Relaxed structures: La6RhCo

In La6RhCo, one Rh atom in 4 was replaced by Ni, Ru or Au. All runs used one cell of 32 atoms, in which the atoms and the lattice relaxed.

La6RhCo (R-3), relaxed in SOGGA (VASP):
{"group": "R-3", "cell": {"a": 6.705, "c": 19.344}, "sites": [["Co", "3a", 0, 0, 0], ["La", "18f", 0.0009, 0.6597, 0.585], ["Rh", "3b", 0, 0, 0.5]]}

La6RhCo (R-3), relaxed in r2SCAN+rVV10 (our DFT code):
{"group": "R-3", "cell": {"a": 6.817, "c": 19.762}, "sites": [["Co", "3a", 0, 0, 0], ["La", "18f", 0.0037, 0.3408, 0.585], ["Rh", "3b", 0, 0, 0.5]]}

La6RhCo (R-3), relaxed in HSE06 (our DFT code):
{"group": "R-3", "cell": {"a": 6.889, "c": 19.972}, "sites": [["Co", "3a", 0, 0, 0], ["La", "18f", 0.0008, 0.6739, 0.0816], ["Rh", "3b", 0, 0, 0.5]]}

La6RhCo (R-3), relaxed in HSEsol (our DFT code):
{"group": "R-3", "cell": {"a": 6.799, "c": 19.685}, "sites": [["Co", "3a", 0, 0, 0], ["La", "18f", 0.0014, 0.674, 0.9183], ["Rh", "3b", 0, 0, 0.5]]}

Ni substituting for Rh in La6RhCo (R-3), 1 in 4, relaxed in r2SCAN (our DFT code):
{"group": "R-3", "cell": {"a": 13.689, "c": 19.781}, "sites": [["Co", "3a", 0, 0, 0], ["Co", "9e", 0, 0.5, 0], ["La", "18f", 0.0004, 0.3358, 0.5892], ["La", "18f", 0.0123, 0.1713, 0.7411], ["La", "18f", 0.0123, 0.1667, 0.0865], ["La", "18f", 0.0183, 0.1827, 0.4215], ["Ni", "3b", 0, 0, 0.5], ["Rh", "9d", 0, 0.5, 0.5]]}

Ni substituting for Rh in La6RhCo (R-3), 1 in 4, relaxed in PBEsol (our DFT code):
{"group": "R-3", "cell": {"a": 13.463, "c": 19.36}, "sites": [["Co", "3a", 0, 0, 0], ["Co", "9e", 0, 0.5, 0], ["La", "18f", 0.0003, 0.8352, 0.2537], ["La", "18f", 0.0005, 0.6693, 0.4136], ["La", "18f", 0.0047, 0.173, 0.4178], ["La", "18f", 0.006, 0.1668, 0.0829], ["Ni", "3b", 0, 0, 0.5], ["Rh", "9d", 0, 0.5, 0.5]]}

Ni substituting for Rh in La6RhCo (R-3), 1 in 4, relaxed in SOGGA (VASP):
{"group": "R-3", "cell": {"a": 13.379, "c": 19.258}, "sites": [["Co", "3a", 0, 0, 0], ["Co", "9e", 0, 0.5, 0], ["La", "18f", 0, 0.3342, 0.2553], ["La", "18f", 0.0044, 0.1661, 0.7435], ["La", "18f", 0.0082, 0.1777, 0.4209], ["La", "18f", 0.01, 0.1675, 0.0852], ["Ni", "3b", 0, 0, 0.5], ["Rh", "9d", 0, 0.5, 0.5]]}

Ni substituting for Rh in La6RhCo (R-3), 1 in 4, relaxed in r2SCAN+rVV10 (our DFT code) (doubtful: this method may have relaxed the cell to another structure than the given one):
{"group": "R-3", "cell": {"a": 13.429, "c": 19.527}, "sites": [["Co", "3a", 0, 0, 0], ["Co", "9e", 0, 0.5, 0], ["La", "18f", 0.0039, 0.3224, 0.9317], ["La", "18f", 0.0208, 0.1663, 0.0955], ["La", "18f", 0.0231, 0.1714, 0.7324], ["La", "18f", 0.0248, 0.1979, 0.4305], ["Ni", "3b", 0, 0, 0.5], ["Rh", "9d", 0, 0.5, 0.5]]}

Ni substituting for Rh in La6RhCo (R-3), 1 in 4, relaxed in HSE06 (our DFT code):
{"group": "R-3", "cell": {"a": 13.759, "c": 19.882}, "sites": [["Co", "3a", 0, 0, 0], ["Co", "9e", 0, 0.5, 0], ["La", "18f", 0.0007, 0.3319, 0.2532], ["La", "18f", 0.0076, 0.1707, 0.7443], ["La", "18f", 0.0076, 0.1658, 0.0838], ["La", "18f", 0.0143, 0.178, 0.4181], ["Ni", "3b", 0, 0, 0.5], ["Rh", "9d", 0, 0.5, 0.5]]}

Ni substituting for Rh in La6RhCo (R-3), 1 in 4, relaxed in HSEsol (our DFT code):
{"group": "R-3", "cell": {"a": 13.556, "c": 19.579}, "sites": [["Co", "3a", 0, 0, 0], ["Co", "9e", 0, 0.5, 0], ["La", "18f", 0.0005, 0.6681, 0.7454], ["La", "18f", 0.0127, 0.1718, 0.7415], ["La", "18f", 0.0128, 0.1672, 0.0858], ["La", "18f", 0.0176, 0.1819, 0.4206], ["Ni", "3b", 0, 0, 0.5], ["Rh", "9d", 0, 0.5, 0.5]]}

Ru substituting for Rh in La6RhCo (R-3), 1 in 4, relaxed in r2SCAN (our DFT code):
{"group": "R-3", "cell": {"a": 13.724, "c": 19.908}, "sites": [["Co", "3a", 0, 0, 0], ["Co", "9e", 0, 0.5, 0], ["La", "18f", 0.0003, 0.1677, 0.4176], ["La", "18f", 0.0004, 0.1628, 0.0827], ["La", "18f", 0.0019, 0.331, 0.256], ["La", "18f", 0.0048, 0.8338, 0.2507], ["Rh", "9d", 0, 0.5, 0.5], ["Ru", "3b", 0, 0, 0.5]]}

Ru substituting for Rh in La6RhCo (R-3), 1 in 4, relaxed in PBEsol (our DFT code):
{"group": "R-3", "cell": {"a": 13.472, "c": 19.427}, "sites": [["Co", "3a", 0, 0, 0], ["Co", "9e", 0, 0.5, 0], ["La", "18f", 0.0005, 0.8316, 0.5832], ["La", "18f", 0.0014, 0.6651, 0.0796], ["La", "18f", 0.0034, 0.1656, 0.0823], ["La", "18f", 0.0045, 0.8362, 0.2515], ["Rh", "9d", 0, 0.5, 0.5], ["Ru", "3b", 0, 0, 0.5]]}

Ru substituting for Rh in La6RhCo (R-3), 1 in 4, relaxed in SOGGA (VASP):
{"group": "R-3", "cell": {"a": 13.398, "c": 19.342}, "sites": [["Co", "3a", 0, 0, 0], ["Co", "9e", 0, 0.5, 0], ["La", "18f", 0.0008, 0.8312, 0.5832], ["La", "18f", 0.001, 0.6697, 0.4129], ["La", "18f", 0.0041, 0.166, 0.0824], ["La", "18f", 0.0046, 0.8367, 0.2514], ["Rh", "9d", 0, 0.5, 0.5], ["Ru", "3b", 0, 0, 0.5]]}

Ru substituting for Rh in La6RhCo (R-3), 1 in 4, relaxed in r2SCAN+rVV10 (our DFT code):
{"group": "R-3", "cell": {"a": 13.617, "c": 19.776}, "sites": [["Co", "3a", 0, 0, 0], ["Co", "9e", 0, 0.5, 0], ["La", "18f", 0.0008, 0.3363, 0.9226], ["La", "18f", 0.0013, 0.1638, 0.0827], ["La", "18f", 0.0016, 0.8324, 0.5825], ["La", "18f", 0.0059, 0.8357, 0.2505], ["Rh", "9d", 0, 0.5, 0.5], ["Ru", "3b", 0, 0, 0.5]]}

Ru substituting for Rh in La6RhCo (R-3), 1 in 4, relaxed in HSE06 (our DFT code):
{"group": "R-3", "cell": {"a": 13.768, "c": 19.964}, "sites": [["Co", "3a", 0, 0, 0], ["Co", "9e", 0, 0.5, 0], ["La", "18f", 0.0004, 0.1663, 0.4167], ["La", "18f", 0.0015, 0.8377, 0.9179], ["La", "18f", 0.0017, 0.3382, 0.9209], ["La", "18f", 0.0056, 0.8335, 0.2502], ["Rh", "9d", 0, 0.5, 0.5], ["Ru", "3b", 0, 0, 0.5]]}

Ru substituting for Rh in La6RhCo (R-3), 1 in 4, relaxed in HSEsol (our DFT code):
{"group": "R-3", "cell": {"a": 13.586, "c": 19.678}, "sites": [["Co", "3a", 0, 0, 0], ["Co", "9e", 0, 0.5, 0], ["La", "18f", 0.0004, 0.3377, 0.9205], ["La", "18f", 0.0014, 0.8372, 0.9183], ["La", "18f", 0.0015, 0.834, 0.5837], ["La", "18f", 0.0074, 0.8352, 0.2499], ["Rh", "9d", 0, 0.5, 0.5], ["Ru", "3b", 0, 0, 0.5]]}
